Ca6VS4O4 (I4/mmm)

Ca6VS4O4 was derived from Ca6VO8 (Fm-3m) by replacing 50% of the O by S in an ordered pattern.

We optimised the atoms and lattice with plane-wave PBEsol in our DFT code, keeping the symmetry. For comparison we relaxed it with the machine-learned potential PET-OMat-S.

Computing times, on virtual CPUs of a shared AMD EPYC server
Method | k-points | One run
PBEsol (our DFT code) | 6×6×6 | 2 min on 1 CPU
SCAN+rVV10 (VASP) | 6×6×6 | not given
r2SCAN (VASP) | 6×6×6 | not given
HSE06 (VASP) | 4×4×4 | not given
PET-OMat-S | n/a | under 1 s on 1 CPU
One run is the wall time to compute the 15-atom cell from scratch, at fixed geometry with those k-points, plus any analysis of its bands, orbitals and charges, which differs between methods.

A machine-learned potential finds that this structure, once disturbed, distorts and gains at least 159 meV per atom. The formation energy's elemental references include the S8 molecule. The density of states is a broadened average over interpolated bands, and can be 20% or more from the value at the Fermi level itself. The spins were started parallel, and another order may lie lower.

data_Ca6VS4O4
_symmetry_space_group_name_H-M 'I4/mmm'
_symmetry_Int_Tables_number 139
_cell_length_a 7.484
_cell_length_b 7.484
_cell_length_c 10.044
_cell_angle_alpha 90
_cell_angle_beta 90
_cell_angle_gamma 90
loop_
_atom_site_label
_atom_site_fract_x
_atom_site_fract_y
_atom_site_fract_z
S1 0 0.5 0.25
O1 0.1858 0.1858 0
S2 0 0 0.263
Ca1 0.25 0.25 0.25
Ca2 0 0.5 0
V1 0 0 0

At 0 K, PET-OMat-S finds it unstable, with imaginary vibration at the zone centre (down to 358i cm⁻¹).

Method | Formation energy (eV/atom) | Spin moment per atom (μB) | Volume per atom (Å³) | Density of states within 0.4 eV of E_F (states/eV per atom)
PBEsol | −2.165 | 0.07 | 18.75 | 0.20
PET-OMat-S | n/a | n/a | 19.69 | n/a

It has no band gap in PBEsol, and the states at the Fermi level are mainly V d. The hybrid HSE06 in our DFT code has no result, as its electronic state failed the program's own checks. PBEsol+DMFT in the program w2dynamics has no result, as its self-consistent loop didn't settle.